Crystal record: RbCsMgBr4 (I4mm)

This crystal was derived from RbKMgCl4 (I4mm) by replacing K by Cs, then replacing Cl by Br.

How was it computed?
Our DFT code relaxed the cell in r2SCAN, with our DFT code's soft PAW datasets, plane waves to 500 eV, Gaussian smearing of 0.02 eV. That geometry also served for the hybrid HSE06 (our DFT code). A copy was also relaxed with PBEsol (our DFT code).

Computing times, on virtual CPUs of a shared AMD EPYC server
Method | k-points | One run
r2SCAN (our DFT code) | 5×5×5 | 39 s on 1 CPU
PBEsol (our DFT code) | 5×5×5 | 21 s on 1 CPU
TASK (VASP) | 5×5×5 | not given
r2SCAN+D3(BJ) (GPAW) | 5×5×5 | not given
DD-r2SCANH (VASP) | 3×3×3 | not given
HSE06 (our DFT code) | 3×3×3 | 41 s on 1 CPU
HSE06+BSE (VASP) | 5×5×5 | not given
One run is the wall time to compute the 7-atom cell from scratch, at fixed geometry with those k-points, plus any analysis of its bands, orbitals and charges, which differs between methods. One run of DD-r2SCANH (VASP) leaves out the run for its permittivity. The time of a method with +BSE in its name includes its semilocal bands and screening, but not the run whose gap it borrows.

The formation energy's elemental references include the Br2 molecule.

Where are the atoms?
The crystal is tetragonal (I4mm). Its primitive cell in fractional coordinates:
a, b, c = 5.366, 5.366, 9.497 Å; α, β, γ = 106.41°, 73.59°, 90°
Mg 0.6436 0.3564 0.7128
Br 0.4904 0.5096 0.0191
Br 0.798 0.202 0.4041
Br 0.6409 0.8591 0.7182
Br 0.1409 0.3591 0.7182
Cs 0.2867 0.7133 0.4266
Rb 0.0034 0.9966 0.9933

Mg has 6 Br at 2.67 to 2.69 Å.

What is known of its stability?
At 0 K, r2SCAN finds no imaginary vibration at the zone centre.

What does the calculation predict?
Band gap (eV): r2SCAN gives 4.50, HSE06 gives 4.93, PBEsol gives 3.76
Formation energy (eV/atom): r2SCAN gives −2.012, PBEsol gives −1.805
Volume per atom (Å³): r2SCAN gives 35.81, PBEsol gives 34.70
Mean static permittivity: r2SCAN gives 7.5
Bulk modulus (GPa): PBEsol gives 17
Harmonic-mean electron mass (m_e): r2SCAN gives 0.369, PBEsol gives 0.345

In r2SCAN the gap is indirect; the valence edge is mainly Br p. The hybrid DD-r2SCANH in the program VASP disagrees on the band gap, giving 6.78 eV. TASK in the program VASP disagrees on the harmonic-mean electron mass, giving 0.490 m_e. Excitons were added by the Bethe-Salpeter equation (HSE06+BSE, in VASP), on PBEsol bands moved rigidly to the gap of HSE06. In tests, such excitons' binding energies lay up to 35% above those of published calculations. The ions are held still. In a polar crystal their screening weakens the real binding, at times severalfold if it is well under 1 eV. The equation's k-mesh and limited bands can put its refractive index 5% off, or 10% near the absorption edge. HSE06's gap is often 1 to 3 eV too narrow in a wide-gap crystal, and about 1 eV in a thin film, which puts the excitons too low by as much, and an index up to 15% too high. In HSE06+BSE, the lowest direct exciton's binding energy is 0.69 eV, the lowest bright exciton's energy is 4.46 eV and the mean refractive index at 589 nm is 1.88. The binding energy counts from the smallest direct gap, and that exciton is bright.